Relaxed structures: Cu2HgSnS4

In Cu2HgSnS4, one Cu atom in 8 was replaced by Li, Se or Bi. All runs used one cell of 32 atoms, in which the atoms and the lattice relaxed.

Cu2HgSnS4 (I-42m), relaxed in PBEsol:
{"group": "I-42m", "cell": {"a": 5.538, "c": 10.863}, "sites": [["Cu", "4d", 0, 0.5, 0.25], ["Hg", "2a", 0, 0, 0], ["S", "8i", 0.2423, 0.2423, 0.6429], ["Sn", "2b", 0, 0, 0.5]]}

Cu2HgSnS4 (I-42m), relaxed in HISS:
{"group": "I-42m", "cell": {"a": 5.579, "c": 10.935}, "sites": [["Cu", "4d", 0, 0.5, 0.25], ["Hg", "2a", 0, 0, 0], ["S", "8i", 0.2385, 0.2385, 0.6355], ["Sn", "2b", 0, 0, 0.5]]}

Cu2HgSnS4 (I-42m), relaxed in HSE06:
{"group": "I-42m", "cell": {"a": 5.607, "c": 10.981}, "sites": [["Cu", "4d", 0, 0.5, 0.25], ["Hg", "2a", 0, 0, 0], ["S", "8i", 0.2389, 0.2389, 0.6371], ["Sn", "2b", 0, 0, 0.5]]}

Li substituting for Cu in Cu2HgSnS4 (I-42m), 1 in 8, relaxed in PBEsol:
{"group": "I-4", "cell": {"a": 7.858, "c": 21.748}, "sites": [["Cu", "2a", 0, 0, 0], ["Cu", "2b", 0, 0, 0.5], ["Cu", "2c", 0, 0.5, 0.25], ["Cu", "4e", 0, 0, 0.2512], ["Cu", "4f", 0, 0.5, 0.501], ["Hg", "8g", 0.249, 0.7494, 0.8753], ["Li", "2d", 0, 0.5, 0.75], ["S", "8g", 0.0067, 0.7488, 0.0528], ["S", "8g", 0.0068, 0.2506, 0.3039], ["S", "8g", 0.0085, 0.7508, 0.5537], ["S", "8g", 0.0106, 0.2405, 0.8064], ["Sn", "8g", 0.2472, 0.2524, 0.3759]]}

Li substituting for Cu in Cu2HgSnS4 (I-42m), 1 in 8, relaxed in r2SCAN:
{"group": "I-4", "cell": {"a": 7.925, "c": 21.887}, "sites": [["Cu", "2a", 0, 0, 0], ["Cu", "2b", 0, 0, 0.5], ["Cu", "2c", 0, 0.5, 0.25], ["Cu", "4e", 0, 0, 0.251], ["Cu", "4f", 0, 0.5, 0.5009], ["Hg", "8g", 0.2493, 0.7493, 0.8753], ["Li", "2d", 0, 0.5, 0.75], ["S", "8g", 0.0091, 0.7489, 0.0537], ["S", "8g", 0.0094, 0.2505, 0.3048], ["S", "8g", 0.011, 0.7507, 0.5546], ["S", "8g", 0.0126, 0.2413, 0.8071], ["Sn", "8g", 0.2475, 0.2524, 0.3759]]}

Li substituting for Cu in Cu2HgSnS4 (I-42m), 1 in 8, relaxed in HISS:
{"group": "I-4", "cell": {"a": 7.901, "c": 21.93}, "sites": [["Cu", "2a", 0, 0, 0], ["Cu", "2b", 0, 0, 0.5], ["Cu", "2c", 0, 0.5, 0.25], ["Cu", "4e", 0, 0, 0.2506], ["Cu", "4f", 0, 0.5, 0.5009], ["Hg", "8g", 0.2494, 0.7496, 0.8752], ["Li", "2d", 0, 0.5, 0.75], ["S", "8g", 0.0102, 0.7489, 0.0565], ["S", "8g", 0.011, 0.2504, 0.3076], ["S", "8g", 0.0123, 0.7507, 0.5574], ["S", "8g", 0.0134, 0.2446, 0.809], ["Sn", "8g", 0.2477, 0.748, 0.1242]]}

Li substituting for Cu in Cu2HgSnS4 (I-42m), 1 in 8, relaxed in HSE06:
{"group": "I-4", "cell": {"a": 7.941, "c": 22.018}, "sites": [["Cu", "2a", 0, 0, 0], ["Cu", "2b", 0, 0, 0.5], ["Cu", "2c", 0, 0.5, 0.25], ["Cu", "4e", 0, 0, 0.2506], ["Cu", "4f", 0, 0.5, 0.5009], ["Hg", "8g", 0.2493, 0.7496, 0.8752], ["Li", "2d", 0, 0.5, 0.75], ["S", "8g", 0.0099, 0.7489, 0.0558], ["S", "8g", 0.0105, 0.2504, 0.3068], ["S", "8g", 0.0118, 0.7507, 0.5566], ["S", "8g", 0.0131, 0.244, 0.8084], ["Sn", "8g", 0.2478, 0.748, 0.1242]]}

Se substituting for Cu in Cu2HgSnS4 (I-42m), 1 in 8, relaxed in PBEsol:
32
Lattice="5.5479 -5.36 0.0279 -5.5908 -5.4028 -0.0938 -0.1397 -5.4455 -11.2284" pbc="T T T"
Hg -0.106 -16.068 -11.29
S -1.535 -12.206 -9.782
S -4.222 -9.38 -9.78
S -1.628 -6.753 -9.797
S 1.313 -9.441 -9.731
Cu -0.491 -8.373 -8.805
Cu -0.095 -13.452 -8.536
Cu 2.687 -10.733 -8.411
S 1.17 -11.977 -7.265
S -1.941 -9.69 -7.337
S 4.22 -9.525 -7.215
Se 2.222 -6.085 -7.244
S 0.288 -7.947 -6.802
Sn -0.01 -10.342 -5.78
Sn 0.118 -5.539 -5.728
Hg -2.952 -7.894 -5.61
Hg 3.087 -8.053 -5.453
S 1.466 -9.381 -3.977
S -1.391 -6.652 -4.047
S 4.372 -6.432 -4.012
S 1.265 -4.036 -4.037
Cu 0.006 -8.026 -2.894
Cu 2.796 -5.256 -2.894
Cu -2.723 -5.336 -2.791
Cu 0.042 -2.56 -2.833
S -1.442 -9.343 -1.706
S -4.116 -6.721 -1.658
S 1.423 -6.655 -1.737
S -1.395 -3.884 -1.654
Sn -2.754 -8.033 -0.097
Sn 2.699 -7.965 -0.112
Hg -0.025 -5.359 -0.091

Se substituting for Cu in Cu2HgSnS4 (I-42m), 1 in 8, relaxed in r2SCAN:
32
Lattice="5.6119 -5.3964 0.0022 -5.6754 -5.4604 -0.0061 -0.0367 -5.4285 -11.3141" pbc="T T T"
S 1.54 -9.42 -9.874
S -1.502 -6.668 -9.886
S -1.443 -12.25 -9.831
S -4.147 -9.332 -9.822
Cu -0.001 -8.062 -9.043
Cu -0.002 -13.501 -8.526
Cu 2.832 -10.744 -8.437
S 1.264 -11.965 -7.269
S -2.112 -9.951 -7.183
S 4.391 -9.537 -7.241
Se 2.174 -6.233 -7.236
S -0.01 -8.056 -6.842
Sn -0.059 -10.439 -5.79
Sn 0.086 -5.645 -5.739
Hg -3.059 -7.975 -5.537
Hg 3.125 -8.147 -5.444
S 4.482 -6.489 -4.066
S 1.27 -4.123 -4.071
S 1.456 -9.446 -4.025
S -1.419 -6.675 -4.021
Cu 0.028 -8.052 -2.88
Cu 2.865 -5.318 -2.933
Cu -2.778 -5.354 -2.761
Cu 0.067 -2.614 -2.839
S -1.442 -9.395 -1.685
S 1.493 -6.704 -1.691
S -4.143 -6.792 -1.591
S -1.413 -3.902 -1.602
Sn -2.732 -8.09 -0.074
Sn 2.785 -8.003 -0.076
Hg 0.079 -10.66 -0.04
Hg -0.02 -5.415 -0.049

Se substituting for Cu in Cu2HgSnS4 (I-42m), 1 in 8, relaxed in HSE06:
32
Lattice="5.6508 -5.4145 -0.003 -5.6856 -5.4487 -0.0053 -0.0161 -5.4357 -11.3607" pbc="T T T"
S 1.588 -9.445 -9.968
S -1.488 -6.679 -9.958
S -1.428 -12.245 -9.9
S -4.135 -9.336 -9.892
Cu 0.043 -8.076 -9.118
Cu 0.034 -13.509 -8.572
Cu 2.877 -10.764 -8.475
S 1.292 -11.961 -7.25
S 4.446 -9.57 -7.226
Se 2.204 -6.223 -7.22
S -2.094 -9.939 -7.143
S 0.034 -8.068 -6.891
Sn -0.014 -10.433 -5.81
Sn 0.091 -5.659 -5.762
Hg 3.193 -8.141 -5.471
Hg -3.099 -7.981 -5.533
S 1.501 -9.437 -4.094
S -1.412 -6.695 -4.089
S 4.542 -6.485 -4.117
S 1.258 -4.155 -4.11
Cu 2.898 -5.327 -2.954
Cu 0.054 -8.063 -2.9
Cu -2.773 -5.352 -2.795
Cu 0.073 -2.613 -2.843
S -1.423 -9.392 -1.655
S 1.528 -6.721 -1.662
S -4.131 -6.784 -1.564
S -1.417 -3.904 -1.572
Hg 0.104 -10.679 -0.054
Sn -2.719 -8.085 -0.081
Sn 2.82 -8.026 -0.081
Hg -0.006 -5.431 -0.071

Bi substituting for Cu in Cu2HgSnS4 (I-42m), 1 in 8, relaxed in PBEsol:
{"group": "I-4", "cell": {"a": 7.958, "c": 22.26}, "sites": [["Bi", "2d", 0, 0.5, 0.75], ["Cu", "2a", 0, 0, 0], ["Cu", "2b", 0, 0, 0.5], ["Cu", "2c", 0, 0.5, 0.25], ["Cu", "4e", 0, 0, 0.2552], ["Cu", "4f", 0, 0.5, 0.5025], ["Hg", "8g", 0.2293, 0.7501, 0.3803], ["S", "8g", 0.0012, 0.7477, 0.0493], ["S", "8g", 0.0029, 0.2133, 0.8146], ["S", "8g", 0.004, 0.2528, 0.3027], ["S", "8g", 0.0046, 0.7512, 0.5523], ["Sn", "8g", 0.2368, 0.2559, 0.3802]]}

Bi substituting for Cu in Cu2HgSnS4 (I-42m), 1 in 8, relaxed in r2SCAN:
{"group": "I-4", "cell": {"a": 8.049, "c": 22.329}, "sites": [["Bi", "2d", 0, 0.5, 0.75], ["Cu", "2a", 0, 0, 0], ["Cu", "2b", 0, 0, 0.5], ["Cu", "2c", 0, 0.5, 0.25], ["Cu", "4e", 0, 0, 0.2546], ["Cu", "4f", 0, 0.5, 0.5028], ["Hg", "8g", 0.2262, 0.7497, 0.3815], ["S", "8g", 0.0037, 0.216, 0.815], ["S", "8g", 0.0044, 0.7475, 0.0499], ["S", "8g", 0.0067, 0.2523, 0.3033], ["S", "8g", 0.0084, 0.7512, 0.5533], ["Sn", "8g", 0.2384, 0.2565, 0.3797]]}
